Relaxed structures: MnAl12

In MnAl12, one Al atom in 24 was replaced by Ga, Cd or In. All runs used one cell of 26 atoms, in which the atoms and the lattice relaxed.

MnAl12 (Im-3), relaxed in r2SCAN+SOC:
{"group": "Im-3", "cell": {"a": 7.419}, "sites": [["Al", "24g", 0, 0.1866, 0.3033], ["Mn", "2a", 0, 0, 0]]}

MnAl12 (Im-3), relaxed in HISS+SOC:
{"group": "Im-3", "cell": {"a": 7.395}, "sites": [["Al", "24g", 0, 0.1854, 0.3047], ["Mn", "2a", 0, 0, 0]]}

Ga substituting for Al in MnAl12 (Im-3), 1 in 24, relaxed in r2SCAN:
26
Lattice="0.0029 -7.4059 0 7.4318 -0.0029 0 0 0 7.4161" pbc="T T T"
Al 2.265 -6.026 0
Al 5.186 -6.028 0
Al 2.253 -1.392 0
Al 5.183 -1.382 0
Mn 0.009 -0.004 0
Al 0.005 -5.157 1.383
Al 0.003 -2.253 1.388
Al 2.331 -3.705 1.464
Al 5.103 -3.706 1.462
Al 1.394 -7.403 2.242
Al 6.048 -0.007 2.247
Al 3.718 -5.954 2.326
Al 3.715 -1.458 2.321
Al 1.457 -5.071 3.708
Al 5.971 -5.094 3.708
Mn 3.725 -3.715 3.708
Ga 1.439 -2.289 3.708
Al 5.95 -2.323 3.708
Al 3.718 -5.954 5.09
Al 3.715 -1.458 5.095
Al 1.394 -7.403 5.174
Al 6.048 -0.007 5.17
Al 0.005 -5.157 6.033
Al 2.331 -3.705 5.952
Al 5.103 -3.706 5.954
Al 0.003 -2.253 6.028

Ga substituting for Al in MnAl12 (Im-3), 1 in 24, relaxed in PBEsol:
26
Lattice="0.0022 -7.4095 0 7.4397 -0.0022 0 0 0 7.4218" pbc="T T T"
Al 2.27 -6.033 0
Al 5.187 -6.034 0
Al 2.259 -1.388 0
Al 5.183 -1.379 0
Mn 0.009 -0.005 0
Al 0.004 -5.155 1.381
Al 0.003 -2.258 1.386
Al 2.337 -3.706 1.461
Al 5.105 -3.707 1.459
Al 1.39 -7.406 2.25
Al 3.722 -5.961 2.331
Al 3.717 -1.454 2.328
Al 6.058 -0.007 2.252
Al 1.452 -5.064 3.711
Al 5.98 -5.092 3.711
Mn 3.73 -3.717 3.711
Ga 1.437 -2.297 3.711
Al 5.964 -2.328 3.711
Al 3.722 -5.961 5.091
Al 3.717 -1.454 5.094
Al 1.39 -7.406 5.172
Al 6.058 -0.007 5.169
Al 0.004 -5.155 6.041
Al 2.337 -3.706 5.961
Al 5.105 -3.707 5.963
Al 0.003 -2.258 6.036

Ga substituting for Al in MnAl12 (Im-3), 1 in 24, relaxed in r2SCAN+SOC:
26
Lattice="0.0028 -7.408 0 7.4295 -0.0028 0 0 0 7.417" pbc="T T T"
Al 2.265 -6.028 0
Al 5.183 -6.029 0
Al 2.253 -1.392 0
Al 5.181 -1.383 0
Mn 0.009 -0.004 0
Al 0.005 -5.159 1.383
Al 0.003 -2.253 1.388
Al 2.33 -3.706 1.464
Al 5.102 -3.707 1.462
Al 1.393 -7.405 2.243
Al 6.046 -0.007 2.247
Al 3.717 -5.955 2.326
Al 3.713 -1.459 2.321
Al 1.456 -5.072 3.709
Al 5.969 -5.095 3.709
Mn 3.724 -3.716 3.709
Ga 1.438 -2.289 3.709
Al 5.948 -2.323 3.709
Al 3.717 -5.955 5.091
Al 3.713 -1.459 5.096
Al 1.393 -7.405 5.174
Al 6.046 -0.007 5.17
Al 0.005 -5.159 6.034
Al 2.33 -3.706 5.953
Al 5.102 -3.707 5.955
Al 0.003 -2.253 6.029

Ga substituting for Al in MnAl12 (Im-3), 1 in 24, relaxed in HSE06:
26
Lattice="0.0042 -7.413 0 7.4407 -0.0042 0 0 0 7.4237" pbc="T T T"
Al 2.276 -6.036 0
Al 5.19 -6.037 0
Al 2.26 -1.39 0
Al 5.181 -1.38 0
Mn 0.009 -0.004 0
Al 0.008 -5.156 1.381
Al 7.441 -2.264 1.383
Al 2.339 -3.708 1.459
Al 5.107 -3.71 1.457
Al 1.393 -7.408 2.248
Al 3.726 -5.966 2.332
Al 3.718 -1.455 2.328
Al 6.059 -0.009 2.254
Al 1.456 -5.072 3.712
Al 5.989 -5.097 3.712
Mn 3.735 -3.72 3.712
Ga 1.423 -2.3 3.712
Al 5.96 -2.329 3.712
Al 3.726 -5.966 5.092
Al 3.718 -1.455 5.095
Al 1.393 -7.408 5.175
Al 6.059 -0.009 5.17
Al 0.008 -5.156 6.043
Al 2.339 -3.708 5.965
Al 5.107 -3.71 5.966
Al 7.441 -2.264 6.041

Cd substituting for Al in MnAl12 (Im-3), 1 in 24, relaxed in r2SCAN:
26
Lattice="0.0295 -7.4347 0 7.4685 -0.0295 0 0 0 7.4596" pbc="T T T"
Mn 0.031 -7.424 0
Al 5.24 -6.073 0
Al 2.299 -6.047 0
Al 2.266 -1.398 0
Al 5.193 -1.399 0
Al 7.441 -2.279 1.347
Al 0.027 -5.17 1.386
Al 2.38 -3.737 1.458
Al 5.142 -3.748 1.47
Al 1.426 -7.406 2.215
Al 6.112 -7.455 2.254
Al 3.779 -6.004 2.34
Al 3.739 -1.477 2.337
Al 1.526 -5.13 3.73
Al 6.039 -5.127 3.73
Mn 3.822 -3.78 3.73
Cd 1.352 -2.341 3.73
Al 5.954 -2.339 3.73
Al 3.779 -6.004 5.12
Al 3.739 -1.477 5.123
Al 6.112 -7.455 5.206
Al 1.426 -7.406 5.245
Al 2.38 -3.737 6.002
Al 5.142 -3.748 5.989
Al 0.027 -5.17 6.074
Al 7.441 -2.279 6.113

Cd substituting for Al in MnAl12 (Im-3), 1 in 24, relaxed in PBEsol:
26
Lattice="0.0296 -7.4392 0 7.4715 -0.0297 0 0 0 7.4594" pbc="T T T"
Mn 0.033 -7.43 0
Al 2.305 -6.056 0
Al 5.236 -6.084 0
Al 2.272 -1.393 0
Al 5.191 -1.397 0
Al 7.447 -2.286 1.346
Al 0.028 -5.17 1.381
Al 5.139 -3.75 1.465
Al 2.383 -3.736 1.455
Al 1.42 -7.412 2.228
Al 6.119 -7.46 2.26
Al 3.779 -6.012 2.345
Al 3.738 -1.473 2.343
Al 1.52 -5.122 3.73
Al 6.048 -5.125 3.73
Mn 3.825 -3.781 3.73
Cd 1.352 -2.347 3.73
Al 5.965 -2.344 3.73
Al 3.779 -6.012 5.114
Al 3.738 -1.473 5.116
Al 6.119 -7.46 5.199
Al 1.42 -7.412 5.231
Al 5.139 -3.75 5.995
Al 2.383 -3.736 6.004
Al 0.028 -5.17 6.078
Al 7.447 -2.286 6.113

Cd substituting for Al in MnAl12 (Im-3), 1 in 24, relaxed in r2SCAN+SOC:
26
Lattice="0.0288 -7.4356 0 7.4695 -0.0288 0 0 0 7.4571" pbc="T T T"
Mn 0.03 -7.425 0
Al 5.24 -6.073 0
Al 2.299 -6.048 0
Al 2.265 -1.399 0
Al 5.194 -1.399 0
Al 7.442 -2.279 1.347
Al 0.027 -5.171 1.386
Al 2.38 -3.737 1.457
Al 5.143 -3.748 1.47
Al 1.425 -7.407 2.216
Al 6.112 -7.455 2.254
Al 3.778 -6.004 2.339
Al 3.739 -1.477 2.336
Al 1.525 -5.129 3.729
Al 6.039 -5.127 3.729
Mn 3.822 -3.779 3.729
Cd 1.353 -2.34 3.729
Al 5.955 -2.339 3.729
Al 3.778 -6.004 5.118
Al 3.739 -1.477 5.121
Al 6.112 -7.455 5.203
Al 1.425 -7.407 5.241
Al 2.38 -3.737 6
Al 5.143 -3.748 5.987
Al 0.027 -5.171 6.071
Al 7.442 -2.279 6.11

Cd substituting for Al in MnAl12 (Im-3), 1 in 24, relaxed in HSE06:
26
Lattice="0.0317 -7.4424 0 7.477 -0.0318 0 0 0 7.4684" pbc="T T T"
Mn 0.033 -7.431 0
Al 2.309 -6.056 0
Al 5.243 -6.086 0
Al 2.274 -1.396 0
Al 5.19 -1.399 0
Al 7.446 -2.285 1.345
Al 0.03 -5.17 1.384
Al 5.146 -3.755 1.467
Al 2.388 -3.741 1.455
Al 1.426 -7.412 2.223
Al 6.125 -7.464 2.263
Al 3.787 -6.018 2.347
Al 3.74 -1.474 2.346
Al 1.529 -5.132 3.734
Al 6.058 -5.126 3.734
Mn 3.837 -3.789 3.734
Cd 1.345 -2.355 3.734
Al 5.959 -2.345 3.734
Al 3.787 -6.018 5.122
Al 3.74 -1.474 5.122
Al 6.125 -7.464 5.206
Al 1.426 -7.412 5.245
Al 5.146 -3.755 6.002
Al 2.388 -3.741 6.013
Al 0.03 -5.17 6.085
Al 7.446 -2.285 6.124

Cd substituting for Al in MnAl12 (Im-3), 1 in 24, relaxed in HISS+SOC:
26
Lattice="0.0289 -7.4119 0 7.4491 -0.029 0 0 0 7.4369" pbc="T T T"
Mn 0.03 -7.401 0
Al 5.216 -6.062 0
Al 2.304 -6.036 0
Al 2.27 -1.386 0
Al 5.165 -1.387 0
Al 7.418 -2.279 1.338
Al 0.029 -5.142 1.375
Al 2.382 -3.725 1.443
Al 5.122 -3.738 1.452
Al 1.413 -7.381 2.222
Al 6.105 -7.431 2.261
Al 3.771 -5.998 2.341
Al 3.725 -1.463 2.34
Al 1.514 -5.105 3.718
Al 6.042 -5.097 3.718
Mn 3.82 -3.769 3.718
Cd 1.337 -2.351 3.718
Al 5.937 -2.338 3.718
Al 3.771 -5.998 5.096
Al 3.725 -1.463 5.097
Al 1.413 -7.381 5.215
Al 6.105 -7.431 5.176
Al 2.382 -3.725 5.994
Al 5.122 -3.738 5.985
Al 0.029 -5.142 6.062
Al 7.418 -2.279 6.099

In substituting for Al in MnAl12 (Im-3), 1 in 24, relaxed in r2SCAN:
26
Lattice="0.0245 -7.4458 0 7.4761 -0.0246 0 0 0 7.4826" pbc="T T T"
Mn 0.03 -7.44 0
Al 2.306 -6.055 0
Al 5.249 -6.073 0
Al 2.264 -1.417 0
Al 5.2 -1.398 0
Al 7.439 -2.277 1.348
Al 0.025 -5.178 1.397
Al 2.375 -3.752 1.447
Al 5.149 -3.747 1.478
Al 1.436 -7.411 2.197
Al 6.113 -7.46 2.261
Al 3.782 -6.002 2.343
Al 3.751 -1.47 2.32
Al 1.524 -5.178 3.741
Al 6.039 -5.132 3.741
Mn 3.794 -3.768 3.741
In 1.357 -2.335 3.741
Al 5.928 -2.33 3.741
Al 3.782 -6.002 5.14
Al 6.113 -7.46 5.222
Al 3.751 -1.47 5.163
Al 1.436 -7.411 5.286
Al 2.375 -3.752 6.036
Al 5.149 -3.747 6.004
Al 0.025 -5.178 6.086
Al 7.439 -2.277 6.134

In substituting for Al in MnAl12 (Im-3), 1 in 24, relaxed in PBEsol:
26
Lattice="0.0262 -7.4493 0 7.4803 -0.0263 0 0 0 7.4853" pbc="T T T"
Mn 0.032 -7.445 0
Al 2.315 -6.064 0
Al 5.249 -6.082 0
Al 2.27 -1.413 0
Al 5.198 -1.396 0
Al 7.443 -2.285 1.347
Al 0.028 -5.175 1.392
Al 2.38 -3.752 1.444
Al 5.147 -3.749 1.473
Al 1.433 -7.416 2.207
Al 6.124 -7.465 2.268
Al 3.787 -6.01 2.348
Al 3.751 -1.466 2.327
Al 1.522 -5.176 3.743
Al 6.052 -5.128 3.743
Mn 3.798 -3.772 3.743
In 1.356 -2.345 3.743
Al 5.934 -2.335 3.743
Al 3.787 -6.01 5.137
Al 6.124 -7.465 5.217
Al 3.751 -1.466 5.158
Al 1.433 -7.416 5.279
Al 2.38 -3.752 6.041
Al 5.147 -3.749 6.012
Al 0.028 -5.175 6.093
Al 7.443 -2.285 6.138

In substituting for Al in MnAl12 (Im-3), 1 in 24, relaxed in r2SCAN+SOC:
26
Lattice="0.0249 -7.4469 0 7.4745 -0.0249 0 0 0 7.4826" pbc="T T T"
Mn 0.03 -7.441 0
Al 2.305 -6.055 0
Al 5.248 -6.074 0
Al 2.264 -1.417 0
Al 5.2 -1.399 0
Al 7.437 -2.277 1.349
Al 0.026 -5.179 1.397
Al 2.374 -3.752 1.447
Al 5.148 -3.748 1.478
Al 1.436 -7.412 2.197
Al 6.112 -7.461 2.261
Al 3.781 -6.003 2.343
Al 3.75 -1.471 2.32
Al 1.524 -5.179 3.741
Al 6.038 -5.133 3.741
Mn 3.793 -3.768 3.741
In 1.358 -2.336 3.741
Al 5.926 -2.331 3.741
Al 3.781 -6.003 5.14
Al 6.112 -7.461 5.222
Al 3.75 -1.471 5.163
Al 1.436 -7.412 5.286
Al 2.374 -3.752 6.036
Al 5.148 -3.748 6.005
Al 0.026 -5.179 6.086
Al 7.437 -2.277 6.134

In substituting for Al in MnAl12 (Im-3), 1 in 24, relaxed in HSE06:
26
Lattice="0.0255 -7.4533 0 7.4824 -0.0255 0 0 0 7.4845" pbc="T T T"
Mn 0.033 -7.45 0
Al 2.318 -6.066 0
Al 5.252 -6.084 0
Al 2.272 -1.416 0
Al 5.196 -1.395 0
Al 7.443 -2.284 1.346
Al 0.028 -5.177 1.393
Al 2.381 -3.754 1.441
Al 5.15 -3.751 1.471
Al 1.434 -7.419 2.205
Al 6.123 -7.469 2.269
Al 3.789 -6.013 2.348
Al 3.75 -1.465 2.327
Al 1.523 -5.18 3.742
Al 6.056 -5.131 3.742
Mn 3.803 -3.773 3.742
In 1.349 -2.348 3.742
Al 5.929 -2.337 3.742
Al 3.789 -6.013 5.136
Al 6.123 -7.469 5.215
Al 3.75 -1.465 5.157
Al 1.434 -7.419 5.279
Al 2.381 -3.754 6.043
Al 5.15 -3.751 6.013
Al 0.028 -5.177 6.091
Al 7.443 -2.284 6.138
